Relaxed structures: Ba2SrAg

Films of Ba2SrAg were cut with (010) or (100) faces. Each has the bulk's composition, and bare surfaces. Indices refer to the conventional cell of the ordered crystal (Pnma). The in-plane lattice was held at the bulk's, and all atoms relaxed.

Ba2SrAg (Pnma), relaxed in r2SCAN+SOC:
{"group": "Pnma", "cell": {"a": 8.612, "b": 11.466, "c": 7.749}, "sites": [["Ag", "4c", 0.1219, 0.75, 0.9611], ["Ba", "8d", 0.1783, 0.0686, 0.1711], ["Sr", "4c", 0.0411, 0.25, 0.6561]]}

The (010) surface of Ba2SrAg (Pnma), 11.1 Å film, relaxed in r2SCAN:
16
Lattice="7.7554 0 0 0 8.6192 0 0 0 22.608" pbc="T T F"
Ba 1.372 1.278 6.557
Ba 2.506 5.588 6.557
Sr 5.164 0.303 8.293
Sr 6.469 4.613 8.293
Ag 3.49 3.171 8.673
Ag 0.388 7.48 8.673
Ba 1.241 1.608 10.645
Ba 2.637 5.917 10.645
Ba 5.119 2.702 11.963
Ba 6.514 7.011 11.963
Ag 7.368 1.139 13.935
Ag 4.266 5.449 13.935
Sr 1.286 4.006 14.315
Sr 2.591 8.316 14.315
Ba 5.25 3.031 16.051
Ba 6.383 7.341 16.051

The (010) surface of Ba2SrAg (Pnma), 11.1 Å film, relaxed in PBEsol:
16
Lattice="7.4748 0 0 0 8.4774 0 0 0 22.608" pbc="T T F"
Ba 1.275 1.352 6.607
Ba 2.462 5.59 6.607
Sr 4.921 0.308 8.447
Sr 6.291 4.547 8.447
Ag 3.297 3.163 8.685
Ag 0.44 7.402 8.685
Ba 1.184 1.56 10.65
Ba 2.554 5.799 10.65
Ba 4.921 2.679 11.958
Ba 6.291 6.917 11.958
Ag 7.035 1.075 13.923
Ag 4.178 5.314 13.923
Sr 1.184 3.931 14.161
Sr 2.553 8.169 14.161
Ba 5.013 2.887 16.001
Ba 6.199 7.126 16.001

The (010) surface of Ba2SrAg (Pnma), 11.1 Å film, relaxed in r2SCAN+SOC:
16
Lattice="7.7497 0 0 0 8.6112 0 0 0 22.608" pbc="T T F"
Ba 1.372 1.278 6.559
Ba 2.503 5.584 6.559
Sr 5.159 0.302 8.292
Sr 6.465 4.608 8.292
Ag 3.488 3.169 8.673
Ag 0.386 7.475 8.673
Ba 1.243 1.606 10.645
Ba 2.632 5.911 10.645
Ba 5.118 2.7 11.963
Ba 6.507 7.005 11.963
Ag 7.363 1.136 13.935
Ag 4.261 5.442 13.935
Sr 1.285 4.003 14.316
Sr 2.59 8.309 14.316
Ba 5.247 3.027 16.049
Ba 6.378 7.333 16.049

The (100) surface of Ba2SrAg (Pnma), 8.5 Å film, relaxed in r2SCAN+SOC:
16
Lattice="11.4668 0 0 0 7.7497 0 0 0 20.2777" pbc="T T F"
Ba 0.016 0.494 6.606
Ba 5.717 0.494 6.606
Sr 8.6 3.728 7.968
Sr 2.867 4.981 7.966
Ag 2.867 0.286 8.863
Ag 8.6 0.678 8.857
Ba 0.45 2.42 10.144
Ba 5.284 2.42 10.144
Ba 6.183 6.294 10.134
Ba 11.017 6.294 10.134
Ag 8.6 4.161 11.415
Ag 2.867 4.552 11.42
Sr 8.6 1.106 12.311
Sr 2.867 7.603 12.31
Ba 5.749 4.369 13.672
Ba 11.451 4.369 13.672
